Trigonal LaPtNiSn from first principles

LaPtNiSn was built from LaPtNiAl (R3m) by replacing Al by Sn.

Method
Our DFT code relaxed the cell in r2SCAN, with our DFT code's soft PAW datasets, plane waves to 500 eV, Gaussian smearing of 0.1 eV. A copy was also relaxed with the hybrid HSE06 (our DFT code).

Computing times, on virtual CPUs of a shared AMD EPYC server
Method | k-points | One run
r2SCAN (our DFT code) | 10×10×10 | 57 s on 1 CPU
r2SCAN+rVV10 (our DFT code) | 10×10×10 | 70 s on 1 CPU
SCAN+rVV10 (VASP) | 10×10×10 | not given
HSE06 (our DFT code) | 8×8×8 | 98 s on 4 CPUs
HISS+SOC (our DFT code) | 8×8×8 | 2.6 min on 16 CPUs
PBEsol+DMFT (w2dynamics) | 12×12×12 | not given
One run is the wall time to compute the 4-atom cell from scratch, at fixed geometry with those k-points, plus any analysis of its bands, orbitals and charges, which differs between methods. DMFT's k-points and times are for primitive cells, which can have fewer atoms, and one run covers its bands and all the iterations of its loop.

The properties listed below are for a state with no moment on Ni. The plasma energy is the unscreened one, from the bands' slopes on the Fermi surface, which was sampled on a fine grid of its own, and not on the k-mesh. It is not the plasmon's energy, which is shifted by transitions between bands. Among metals that have been measured, Drude fits to optical data mostly come within 10% of such values for simple and noble metals. They are up to about 40% lower for transition metals and their compounds, and lower still for strongly correlated ones. The mean over directions is a root mean square, and can be far from the value in any one direction: here the values in the basal plane and along c differ by a factor of up to 1.7. Spin-orbit coupling can matter with Pt: in tests on metals with 5d elements, it lowered the plasma energy by 5% typically and 17% at most. The resistivity is only the part that phonons cause in a perfect, ordered crystal, by the Boltzmann equation with harmonic phonons and no thermal expansion. In tests, half of 74 compounds measured 1.1 to 2 times r2SCAN's value, or 1.2 to 2.1 times PBEsol's, in part from their defects. A quarter measured more, carbides often several times as much, and a few about a third less than was computed. Spin-orbit coupling is left out, and can matter with Pt: in tests with Ta, W, Re, Ir and Pt, leaving it out put the resistivity 4 to 36% low. The mean over directions is the inverse of the mean conductivity, and is near a polycrystal's value. HSE06 tends to make a metal's bands too wide and its moments too large, so a GGA is often nearer to measurement.

Structure
The crystal is trigonal (R3m). Its primitive cell in extended XYZ format, in Å:
4
Lattice="2.245 3.8884 0 -2.245 3.8884 0 0 -2.5923 4.9376" pbc="T T T"
Sn 0 2.592 2.307
Ni 0 5.185 2.071
La 0 5.185 4.929
Pt 0 0 3.092

Properties
Property | r2SCAN | HSE06
Formation energy (eV/atom) | −0.739 | −0.818
Volume per atom (Å³) | 21.55 | 21.39
Resistivity from phonons at 300 K (mean over directions), in μΩ cm | 24.4 | n/a
Drude plasma energy (mean over directions), in eV | 4.61 | n/a

It has no band gap in r2SCAN. It has none in HSE06 or HISS+SOC either. Dynamical mean-field theory (PBEsol+DMFT in w2dynamics; U = 8.5 eV and J = 0.93 eV on Ni d; no 4f states) describes the paramagnet at 600 K. Such results depend on U and J. The paramagnet is a Fermi liquid. It has a mass enhancement of 1.2 and no large unscreened d moment.

Stability
At 0 K, r2SCAN finds no imaginary vibration in a supercell of 256 atoms.